Relaxed structures: SrBi2Ta2O9

Hydrostatic pressure was applied to SrBi2Ta2O9. The atoms and the lattice relaxed at each pressure.

SrBi2Ta2O9 (I4/mmm), at 2 GPa, relaxed in r2SCAN (VASP):
{"group": "I4/mmm", "cell": {"a": 3.901, "c": 24.454}, "sites": [["Bi", "4e", 0, 0, 0.2002], ["O", "2b", 0, 0, 0.5], ["O", "4d", 0, 0.5, 0.25], ["O", "4e", 0, 0, 0.3364], ["O", "8g", 0, 0.5, 0.0778], ["Sr", "2a", 0, 0, 0], ["Ta", "4e", 0, 0, 0.4132]]}

SrBi2Ta2O9 (I4/mmm), at 2 GPa, relaxed in PBEsol (VASP):
{"group": "I4/mmm", "cell": {"a": 3.893, "c": 24.282}, "sites": [["Bi", "4e", 0, 0, 0.1999], ["O", "2b", 0, 0, 0.5], ["O", "4d", 0, 0.5, 0.25], ["O", "4e", 0, 0, 0.3356], ["O", "8g", 0, 0.5, 0.0777], ["Sr", "2a", 0, 0, 0], ["Ta", "4e", 0, 0, 0.4132]]}

SrBi2Ta2O9 (I4/mmm), at 4 GPa, relaxed in r2SCAN (VASP):
{"group": "I4/mmm", "cell": {"a": 3.892, "c": 24.222}, "sites": [["Bi", "4e", 0, 0, 0.2], ["O", "2b", 0, 0, 0.5], ["O", "4d", 0, 0.5, 0.25], ["O", "4e", 0, 0, 0.3353], ["O", "8g", 0, 0.5, 0.0782], ["Sr", "2a", 0, 0, 0], ["Ta", "4e", 0, 0, 0.4127]]}

SrBi2Ta2O9 (I4/mmm), at 4 GPa, relaxed in PBEsol (VASP):
{"group": "I4/mmm", "cell": {"a": 3.884, "c": 24.034}, "sites": [["Bi", "4e", 0, 0, 0.1996], ["O", "2b", 0, 0, 0.5], ["O", "4d", 0, 0.5, 0.25], ["O", "4e", 0, 0, 0.3345], ["O", "8g", 0, 0.5, 0.0782], ["Sr", "2a", 0, 0, 0], ["Ta", "4e", 0, 0, 0.4126]]}

SrBi2Ta2O9 (I4/mmm), at 6 GPa, relaxed in r2SCAN (VASP):
{"group": "I4/mmm", "cell": {"a": 3.883, "c": 24.003}, "sites": [["Bi", "4e", 0, 0, 0.1998], ["O", "2b", 0, 0, 0.5], ["O", "4d", 0, 0.5, 0.25], ["O", "4e", 0, 0, 0.3343], ["O", "8g", 0, 0.5, 0.0786], ["Sr", "2a", 0, 0, 0], ["Ta", "4e", 0, 0, 0.4122]]}

SrBi2Ta2O9 (I4/mmm), at 6 GPa, relaxed in PBEsol (VASP):
{"group": "I4/mmm", "cell": {"a": 3.876, "c": 23.795}, "sites": [["Bi", "4e", 0, 0, 0.1994], ["O", "2b", 0, 0, 0.5], ["O", "4d", 0, 0.5, 0.25], ["O", "4e", 0, 0, 0.3333], ["O", "8g", 0, 0.5, 0.0786], ["Sr", "2a", 0, 0, 0], ["Ta", "4e", 0, 0, 0.412]]}
